Relaxed structures: NbW3S7Se

In NbW3S7Se, one S atom in 21 (site 1 of 7) was replaced by Cl, As or Sb. All runs used one cell of 36 atoms, in which the atoms and the lattice relaxed.

Cl substituting for S (site 1 of 7) in NbW3S7Se (P3m1), 1 in 21, relaxed in r2SCAN+D3(BJ) (VASP):
{"group": "P31m", "cell": {"a": 5.576, "c": 24.838}, "sites": [["Cl", "1a", 0, 0, 0.3076], ["Nb", "3c", 0, 0.3372, 0.3751], ["S", "1a", 0, 0, 0.4374], ["S", "1a", 0, 0, 0.8155], ["S", "1a", 0, 0, 0.9398], ["S", "2b", "1/3", "2/3", 0.3109], ["S", "2b", "1/3", "2/3", 0.4387], ["S", "2b", "1/3", "2/3", 0.8155], ["S", "2b", "1/3", "2/3", 0.9398], ["S", "3c", 0, 0.3332, 0.5588], ["S", "3c", 0, 0.3333, 0.063], ["S", "3c", 0, 0.3337, 0.1873], ["Se", "3c", 0, 0.3334, 0.6891], ["W", "1a", 0, 0, 0.1252], ["W", "1a", 0, 0, 0.6204], ["W", "2b", "1/3", "2/3", 0.1252], ["W", "2b", "1/3", "2/3", 0.6204], ["W", "3c", 0, "1/3", 0.8776]]}

Cl substituting for S (site 1 of 7) in NbW3S7Se (P3m1), 1 in 21, relaxed in rev-vdW-DF2 (VASP):
{"group": "P31m", "cell": {"a": 5.576, "c": 24.85}, "sites": [["Cl", "1a", 0, 0, 0.3075], ["Nb", "3c", 0, 0.3366, 0.3752], ["S", "1a", 0, 0, 0.4383], ["S", "1a", 0, 0, 0.8148], ["S", "1a", 0, 0, 0.9404], ["S", "2b", "1/3", "2/3", 0.3104], ["S", "2b", "1/3", "2/3", 0.4392], ["S", "2b", "1/3", "2/3", 0.8148], ["S", "2b", "1/3", "2/3", 0.9404], ["S", "3c", 0, 0.3332, 0.5581], ["S", "3c", 0, 0.3333, 0.0624], ["S", "3c", 0, 0.3337, 0.1879], ["Se", "3c", 0, 0.3334, 0.6899], ["W", "1a", 0, 0, 0.1251], ["W", "1a", 0, 0, 0.6203], ["W", "2b", "1/3", "2/3", 0.1251], ["W", "2b", "1/3", "2/3", 0.6203], ["W", "3c", 0, "1/3", 0.8776]]}

As substituting for S (site 1 of 7) in NbW3S7Se (P3m1), 1 in 21, relaxed in r2SCAN+D3(BJ) (VASP):
{"group": "P31m", "cell": {"a": 5.58, "c": 24.927}, "sites": [["As", "1a", 0, 0, 0.3024], ["Nb", "3c", 0, 0.3354, 0.3757], ["S", "1a", 0, 0, 0.4379], ["S", "1a", 0, 0, 0.8156], ["S", "1a", 0, 0, 0.9395], ["S", "2b", "1/3", "2/3", 0.3115], ["S", "2b", "1/3", "2/3", 0.44], ["S", "2b", "1/3", "2/3", 0.8156], ["S", "2b", "1/3", "2/3", 0.9395], ["S", "3c", 0, 0.3332, 0.1864], ["S", "3c", 0, 0.3332, 0.5599], ["S", "3c", 0, 0.3334, 0.0626], ["Se", "3c", 0, 0.3334, 0.6895], ["W", "1a", 0, 0, 0.1245], ["W", "1a", 0, 0, 0.6212], ["W", "2b", "1/3", "2/3", 0.1245], ["W", "2b", "1/3", "2/3", 0.6212], ["W", "3c", 0, 0.3333, 0.8776]]}

As substituting for S (site 1 of 7) in NbW3S7Se (P3m1), 1 in 21, relaxed in rev-vdW-DF2 (VASP):
{"group": "P31m", "cell": {"a": 5.571, "c": 25.001}, "sites": [["As", "1a", 0, 0, 0.6998], ["Nb", "3c", 0, 0.3345, 0.6233], ["S", "1a", 0, 0, 0.0601], ["S", "1a", 0, 0, 0.1851], ["S", "1a", 0, 0, 0.5606], ["S", "2b", "1/3", "2/3", 0.0601], ["S", "2b", "1/3", "2/3", 0.1851], ["S", "2b", "1/3", "2/3", 0.5589], ["S", "2b", "1/3", "2/3", 0.6883], ["S", "3c", 0, 0.3332, 0.4405], ["S", "3c", 0, 0.3333, 0.9387], ["S", "3c", 0, 0.3334, 0.8138], ["Se", "3c", 0, 0.3334, 0.3094], ["W", "1a", 0, 0, 0.3786], ["W", "1a", 0, 0, 0.8762], ["W", "2b", "1/3", "2/3", 0.3786], ["W", "2b", "1/3", "2/3", 0.8763], ["W", "3c", 0, 0.3333, 0.1226]]}

Sb substituting for S (site 1 of 7) in NbW3S7Se (P3m1), 1 in 21, relaxed in r2SCAN+D3(BJ) (VASP):
{"group": "P31m", "cell": {"a": 5.552, "c": 25.447}, "sites": [["Nb", "3c", 0, 0.3349, 0.6157], ["S", "1a", 0, 0, 0.0637], ["S", "1a", 0, 0, 0.1855], ["S", "1a", 0, 0, 0.5552], ["S", "2b", "1/3", "2/3", 0.0637], ["S", "2b", "1/3", "2/3", 0.1854], ["S", "2b", "1/3", "2/3", 0.553], ["S", "2b", "1/3", "2/3", 0.6807], ["S", "3c", 0, 0.3329, 0.943], ["S", "3c", 0, 0.3331, 0.4365], ["S", "3c", 0, 0.3345, 0.8212], ["Sb", "1a", 0, 0, 0.7046], ["Se", "3c", 0, 0.3334, 0.309], ["W", "1a", 0, 0, 0.3762], ["W", "1a", 0, 0, 0.8819], ["W", "2b", "1/3", "2/3", 0.3763], ["W", "2b", "1/3", "2/3", 0.8822], ["W", "3c", 0, 0.3333, 0.1246]]}

Sb substituting for S (site 1 of 7) in NbW3S7Se (P3m1), 1 in 21, relaxed in rev-vdW-DF2 (VASP):
{"group": "P31m", "cell": {"a": 5.551, "c": 25.465}, "sites": [["Nb", "3c", 0, 0.6651, 0.3843], ["S", "1a", 0, 0, 0.4456], ["S", "1a", 0, 0, 0.814], ["S", "1a", 0, 0, 0.937], ["S", "2b", "1/3", "2/3", 0.3186], ["S", "2b", "1/3", "2/3", 0.4475], ["S", "2b", "1/3", "2/3", 0.814], ["S", "2b", "1/3", "2/3", 0.937], ["S", "3c", 0, 0.6655, 0.1795], ["S", "3c", 0, 0.6669, 0.5627], ["S", "3c", 0, 0.6671, 0.0564], ["Sb", "1a", 0, 0, 0.2945], ["Se", "3c", 0, 0.6666, 0.6917], ["W", "1a", 0, 0, 0.1182], ["W", "1a", 0, 0, 0.6237], ["W", "2b", "1/3", "2/3", 0.1178], ["W", "2b", "1/3", "2/3", 0.6236], ["W", "3c", 0, 0.6667, 0.8755]]}
